Magnetic moments of Nb4Fe2C (Fd-3m)

The starting structure is that of Ta4Co2C (Fd-3m), with Co replaced by Fe, and Ta replaced by Nb.

VASP relaxed the atoms and the lattice in PBE, with PBE PAW potentials (C, Fe_pv, Nb_pv), a 520 eV cutoff, Gaussian smearing of 0.1 eV and 4×4×4 k-points along the computed cell's own vectors. The spins are collinear and spin–orbit coupling is left out, so no moment has an orbital part. An atom's moment is the part within a sphere round it, so the atoms' moments needn't add up to the cell's. In a test, such moments on V to Ni lay typically 0.2 to 0.4 μB from measured ordered moments. In a test, a search of spin orders like the one below ended with antiparallel spins for three in four known antiferromagnets, and with parallel ones for seven in eight ferromagnets.

Computing times, on virtual CPUs of a shared server
Method | k-points | Work | Runs | Total CPU time
PBE (VASP) | 4×4×4 | 1 cell of 28 atoms, relaxed | 4 | 3.9 h
A total includes any relaxation, mostly from another method's geometry, and further runs for band edges, spin states, other properties or references, whose cells and meshes can differ.

The PBE formation energy is against the pure elements, each relaxed by the same method, and has no fitted corrections. In a test on known compounds, such values lay typically 0.05 eV per atom from measured enthalpies, and over 0.18 in one case of ten. It doesn't show whether the crystal is stable against other compounds.

The crystal is cubic (Fd-3m). Its 28-atom cell in extended XYZ format, in Å:
28
Lattice="0 5.882 5.882 5.882 0 5.882 5.882 5.882 0" pbc="T T T"
C 7.352 4.411 4.411
C 4.411 7.352 4.411
C 4.411 4.411 7.352
C 7.352 7.352 7.352
Fe 10.819 6.827 6.827
Fe 6.827 10.819 6.827
Fe 6.827 6.827 10.819
Fe 10.819 10.819 10.819
Fe 3.886 1.996 1.996
Fe 1.996 3.886 1.996
Fe 1.996 1.996 3.886
Fe 3.886 3.886 3.886
Nb 1.47 4.411 4.411
Nb 4.411 1.47 4.411
Nb 4.411 4.411 1.47
Nb 1.47 1.47 1.47
Nb 5.882 5.882 3.696
Nb 5.882 5.882 8.068
Nb 5.882 3.696 5.882
Nb 5.882 8.068 5.882
Nb 3.696 5.882 5.882
Nb 8.068 5.882 5.882
Nb 8.823 8.823 11.009
Nb 8.823 8.823 6.637
Nb 8.823 11.009 8.823
Nb 8.823 6.637 8.823
Nb 11.009 8.823 8.823
Nb 6.637 8.823 8.823

Spin moments in μB, in the same order of atoms:
PBE: −0.01 −0.01 −0.01 −0.01 1.74 1.74 1.74 1.74 1.74 1.74 1.74 1.74 −0.19 −0.19 −0.19 −0.19 0.04 0.04 0.04 0.04 0.04 0.04 0.04 0.04 0.04 0.04 0.04 0.04

Net spin moment of the 28-atom cell: PBE gives 13.55 μB
Formation energy: PBE gives −0.232 eV/atom
Volume: PBE gives 14.54 Å³ per atom

In PBE the state given has parallel spins, and no gap or one of under 0.1 eV. Its spins started with sizes of 3 μB on Fe. The crystal was first relaxed from a start with parallel spins, and two other patterns of signs were then tried at that geometry. The first state is the one given. The nearest other had antiparallel spins that cancel, and lay 18 meV per atom of Fe above it. An order that wasn't tried may lie lower. The relaxation kept the symmetry of the atoms and their starting spins. Any distortions of under 0.02 Å were then averaged out.